Crystal record: TiTaW3 (Fmm2)

The starting structure is that of W (Im-3m), with 1/5 of the W replaced by Ti and 1/5 of the W replaced by Ta in one ordered arrangement.

How was it computed?
r2SCAN: meta-GGA DFT (VASP), gave the structure
PBEsol: plane-wave DFT (VASP), relaxed for itself
MACE-MPA-0: machine-learned potential, relaxed for itself

Computing times, on virtual CPUs of a shared AMD EPYC server
Method | k-points | One run
r2SCAN (VASP) | 14×14×14 | 3 min on 12 CPUs
PBEsol (VASP) | 14×14×14 | 3 min on 6 CPUs
mBEEF (VASP) | 14×14×14 | 32 min on 6 CPUs
r2SCAN+rVV10 (VASP) | 14×14×14 | 9.3 min on 2 CPUs
MACE-MPA-0 | n/a | under 1 s on 1 CPU
One run is the wall time to compute the 5-atom cell from scratch, at fixed geometry with those k-points, plus any analysis of its bands, orbitals and charges, which differs between methods.

The density of states is a broadened average over interpolated bands, and can be 20% or more from the value at the Fermi level itself.

What does the calculation predict?
Property | Method and value
Formation energy (eV/atom) | r2SCAN gives −0.028, PBEsol gives −0.044, MACE-MPA-0 gives −0.039
Volume per atom (Å³) | r2SCAN gives 16.36, PBEsol gives 16.01, MACE-MPA-0 gives 16.52
Bulk modulus (GPa) | MACE-MPA-0 gives 246
Density of states at E_F (states/eV per atom) | r2SCAN gives 0.85, PBEsol gives 0.85

It has no band gap in r2SCAN, and the states at the Fermi level are mainly W d and Ti d.

What is known of its stability?
At 0 K, MACE-MPA-0 finds no imaginary vibration in a supercell of 80 atoms.

Where are the atoms?
{"space_group": "Fmm2 (No. 42)", "abc_angstrom": [3.196, 4.547, 22.513], "angles": [90, 90, 90], "sites": [["Ti", "4a", 0, 0, 0.7994], ["Ta", "4a", 0, 0, 0.0001], ["W", "4a", 0, 0, 0.6025], ["W", "4a", 0, 0, 0.1996], ["W", "4a", 0, 0, 0.3983]]}